Relaxed structures: TiAu2Ga

One point defect at a time was put into TiAu2Ga: Ga vacancy; Au vacancy; Ga-on-Au antisite. The perfect cell has 32 atoms. Its lattice was held, and the atoms relaxed.

TiAu2Ga (P4/mmm), spin-polarized, relaxed in PBEsol:
{"group": "P4/mmm", "cell": {"a": 3.046, "c": 7.127}, "sites": [["Au", "2g", 0, 0, 0.2511], ["Ga", "1c", 0.5, 0.5, 0], ["Ti", "1d", 0.5, 0.5, 0.5]]}

A neutral Ga vacancy in TiAu2Ga (P4/mmm), 32-atom cell, spin-polarized, relaxed in PBEsol:
{"group": "I4/mmm", "cell": {"a": 8.616, "c": 14.253}, "sites": [["Au", "16n", 0, 0.2462, 0.1262], ["Au", "16n", 0, 0.2517, 0.3781], ["Ga", "2b", 0, 0, 0.5], ["Ga", "4c", 0, 0.5, 0], ["Ga", "8h", 0.2357, 0.2357, 0], ["Ti", "4d", 0, 0.5, 0.25], ["Ti", "4e", 0, 0, 0.2536], ["Ti", "8f", 0.25, 0.25, 0.25]]}

A neutral Au vacancy in TiAu2Ga (P4/mmm), 32-atom cell, spin-polarized, relaxed in PBEsol:
{"group": "I4mm", "cell": {"a": 8.616, "c": 14.253}, "sites": [["Au", "2a", 0, 0, 0.1471], ["Au", "2a", 0, 0, 0.6231], ["Au", "2a", 0, 0, 0.8742], ["Au", "4b", 0, 0.5, 0.1187], ["Au", "4b", 0, 0.5, 0.3812], ["Au", "8c", 0.2439, 0.2439, 0.3739], ["Au", "8c", 0.2499, 0.2499, 0.1252], ["Ga", "8d", 0, 0.2353, 0.4916], ["Ga", "8d", 0, 0.2428, 0.0031], ["Ti", "8d", 0, 0.25, 0.7502], ["Ti", "8d", 0, 0.2617, 0.2513]]}

A neutral Ga-on-Au antisite in TiAu2Ga (P4/mmm), 32-atom cell, spin-polarized, relaxed in PBEsol:
{"group": "I4mm", "cell": {"a": 8.616, "c": 14.253}, "sites": [["Au", "2a", 0, 0, 0.124], ["Au", "2a", 0, 0, 0.6253], ["Au", "2a", 0, 0, 0.8748], ["Au", "4b", 0, 0.5, 0.1271], ["Au", "4b", 0, 0.5, 0.3735], ["Au", "8c", 0.2452, 0.2452, 0.3751], ["Au", "8c", 0.2497, 0.2497, 0.6253], ["Ga", "2a", 0, 0, 0.3723], ["Ga", "8d", 0, 0.2499, 0.9986], ["Ga", "8d", 0, 0.2521, 0.5019], ["Ti", "8d", 0, 0.2487, 0.7511], ["Ti", "8d", 0, 0.2494, 0.2485]]}
